Relaxed structures: Pb7SSe2Te4

In Pb7SSe2Te4, one Te atom in 8 (site 4 of 4) was replaced by Cl, As or Bi. All runs used one cell of 28 atoms, in which the atoms and the lattice relaxed.

Cl substituting for Te (site 4 of 4) in Pb7SSe2Te4 (P1), 1 in 8, relaxed in PBEsol (our DFT code):
28
Lattice="-0.0477 -8.8812 0.0157 -9.6297 -2.2724 0.0208 4.0435 -4.4006 -10.0242" pbc="T T T"
Pb 0.909 -13.305 -9.256
Pb 0.946 -8.856 -9.273
S -2.016 -8.901 -8.578
S -2.004 -13.29 -8.475
Pb -4.978 -13.333 -8.112
Pb -5.004 -8.888 -8.122
Te 1.593 -6.643 -7.111
Te 1.593 -11.073 -7.008
Pb -1.564 -11.14 -6.464
Pb -1.529 -6.618 -6.46
Te -4.697 -11.112 -5.851
Te -4.652 -6.679 -5.855
Pb 1.898 -8.86 -4.853
Pb 1.942 -4.432 -4.86
Se -1.048 -4.439 -4.371
Se -1.13 -8.875 -4.346
Pb -3.985 -8.903 -3.69
Pb -3.984 -4.45 -3.689
Te -7.036 -4.466 -2.661
Cl -7.083 -8.917 -2.614
Pb -0.552 -6.666 -2.172
Pb -0.539 -2.203 -2.19
Te -3.596 -6.682 -1.45
Te -3.651 -2.228 -1.424
Pb -6.629 -6.679 -0.351
Pb -6.62 -2.294 -0.352
Se -0.16 -8.874 -0.122
Se -0.104 -4.451 -0.128

Cl substituting for Te (site 4 of 4) in Pb7SSe2Te4 (P1), 1 in 8, relaxed in LDA (CP2K):
28
Lattice="-0.0466 -8.7469 0.0162 -9.5004 -2.2376 0.0026 3.9707 -4.3333 -9.8642" pbc="T T T"
Pb 0.89 -13.104 -9.119
Pb 0.928 -8.719 -9.134
S -1.997 -13.094 -8.352
S -2.006 -8.765 -8.449
Pb -4.921 -13.13 -7.999
Pb -4.941 -8.75 -8.005
Te 1.551 -6.542 -7.005
Te 1.549 -10.904 -6.89
Pb -1.55 -10.961 -6.359
Pb -1.515 -6.52 -6.361
Te -4.648 -10.946 -5.769
Te -4.603 -6.579 -5.777
Pb 1.868 -8.72 -4.772
Pb 1.911 -4.368 -4.777
Se -1.139 -8.751 -4.289
Se -1.05 -4.371 -4.308
Pb -3.947 -8.767 -3.639
Pb -3.929 -4.382 -3.641
Cl -6.974 -8.781 -2.571
Te -6.954 -4.398 -2.635
Pb -0.532 -2.166 -2.158
Pb -0.539 -6.561 -2.137
Te -3.549 -6.582 -1.437
Te -3.612 -2.194 -1.408
Pb -6.534 -6.582 -0.359
Pb -6.531 -2.242 -0.36
Se -0.174 -8.741 -0.123
Se -0.114 -4.391 -0.134

As substituting for Te (site 4 of 4) in Pb7SSe2Te4 (P1), 1 in 8, relaxed in PBEsol (our DFT code):
28
Lattice="-0.003 -8.7741 0.0083 -9.6021 -2.1968 0.0163 4.0559 -4.3762 -10.0284" pbc="T T T"
Pb 0.939 -13.125 -9.214
Pb 0.905 -8.798 -9.212
S -1.912 -13.15 -8.485
S -1.905 -8.774 -8.483
Pb -4.884 -8.777 -8.181
Pb -4.989 -13.143 -8.103
Te 1.689 -6.579 -7.126
Te 1.664 -10.965 -7.029
Pb -1.516 -10.898 -6.525
Pb -1.5 -6.62 -6.542
Te -4.582 -6.59 -5.851
Te -4.598 -10.957 -5.837
Pb 1.906 -8.666 -4.751
Pb -7.627 -6.685 -4.741
Se -1.041 -8.765 -4.328
Se -0.975 -4.389 -4.338
Pb -3.913 -4.387 -3.693
Pb -4.221 -8.778 -3.571
As -7.037 -8.777 -2.685
Te -6.961 -4.384 -2.669
Pb -0.419 -6.575 -2.255
Pb -0.535 -2.176 -2.235
Te -3.555 -6.579 -1.431
Te -3.593 -2.205 -1.404
Pb -6.638 -6.743 -0.569
Pb -6.663 -2.021 -0.564
Se -0.098 -8.778 -0.097
Se -0.085 -4.39 -0.118

As substituting for Te (site 4 of 4) in Pb7SSe2Te4 (P1), 1 in 8, relaxed in LDA (CP2K):
28
Lattice="0.0105 -8.6603 0.0145 -9.4788 -2.1536 0.0122 4.0062 -4.3185 -9.8606" pbc="T T T"
Pb 0.866 -8.68 -9.055
Pb 0.911 -12.948 -9.048
S -1.84 -12.979 -8.329
S -1.849 -8.664 -8.335
Pb -4.846 -8.645 -8.051
Pb -4.944 -12.955 -7.961
Te 1.687 -6.499 -7.014
Te 1.666 -10.825 -6.91
Pb -1.493 -10.731 -6.418
Pb -1.483 -6.504 -6.437
Te -4.493 -10.813 -5.733
Te -4.489 -6.502 -5.748
Pb 1.874 -8.545 -4.669
Pb -7.54 -6.578 -4.67
Se -0.94 -4.345 -4.255
Se -0.986 -8.655 -4.243
Pb -3.875 -4.32 -3.624
Pb -4.206 -8.656 -3.493
As -6.94 -8.649 -2.643
Te -6.853 -4.318 -2.632
Pb -0.421 -6.476 -2.222
Pb -0.537 -2.132 -2.203
Te -3.477 -6.501 -1.404
Te -3.522 -2.175 -1.377
Pb -6.564 -6.632 -0.569
Pb -6.597 -1.963 -0.576
Se -0.055 -8.676 -0.089
Se -0.045 -4.345 -0.111

Bi substituting for Te (site 4 of 4) in Pb7SSe2Te4 (P1), 1 in 8, relaxed in PBEsol (our DFT code):
28
Lattice="-0.0034 -8.8291 0.0025 -9.6469 -2.211 -0.0175 4.0411 -4.4102 -10.0628" pbc="T T T"
Pb 0.912 -13.233 -9.298
Pb 0.917 -8.83 -9.303
S -1.946 -13.248 -8.5
S -1.926 -8.829 -8.475
Pb -5.014 -13.233 -8.194
Pb -4.998 -8.834 -8.199
Te 1.632 -11.036 -7.153
Te 1.637 -6.62 -7.156
Pb -1.535 -11.03 -6.57
Pb -1.534 -6.628 -6.574
Te -4.63 -11.045 -5.903
Te -4.638 -6.616 -5.908
Pb 1.926 -8.802 -4.865
Pb 1.935 -4.438 -4.86
Se -1.021 -8.829 -4.36
Se -1.025 -4.41 -4.345
Pb -3.987 -8.822 -3.734
Pb -3.972 -4.418 -3.708
Bi -7.003 -8.838 -2.691
Te -7.039 -4.415 -2.693
Pb -0.518 -6.62 -2.26
Pb -0.558 -2.202 -2.211
Te -3.623 -6.624 -1.46
Te -3.661 -2.207 -1.456
Pb -6.665 -6.638 -0.463
Pb -6.695 -2.202 -0.437
Se -0.137 -8.837 -0.1
Se -0.11 -4.405 -0.111

Bi substituting for Te (site 4 of 4) in Pb7SSe2Te4 (P1), 1 in 8, relaxed in LDA (CP2K):
28
Lattice="0.0143 -8.7076 0.0141 -9.5294 -2.1613 -0.0263 3.99 -4.3443 -9.8952" pbc="T T T"
Pb 0.889 -13.042 -9.134
Pb 0.88 -8.701 -9.139
S -1.864 -13.068 -8.338
S -1.866 -8.716 -8.33
Pb -4.976 -13.014 -8.065
Pb -4.959 -8.682 -8.084
Te 1.645 -10.891 -7.018
Te 1.639 -6.536 -7.029
Pb -1.517 -10.81 -6.465
Pb -1.525 -6.474 -6.477
Te -4.528 -10.899 -5.788
Te -4.545 -6.53 -5.802
Pb 1.88 -8.666 -4.784
Pb 1.898 -4.369 -4.781
Se -0.979 -8.73 -4.258
Se -0.985 -4.376 -4.26
Pb -3.987 -8.691 -3.651
Pb -3.935 -4.347 -3.651
Bi -6.919 -8.699 -2.656
Te -6.929 -4.342 -2.655
Pb -0.511 -6.493 -2.238
Pb -0.559 -2.133 -2.191
Te -3.558 -6.543 -1.411
Te -3.58 -2.19 -1.418
Pb -6.591 -6.506 -0.485
Pb -6.632 -2.11 -0.473
Se -0.086 -8.746 -0.072
Se -0.073 -4.37 -0.096
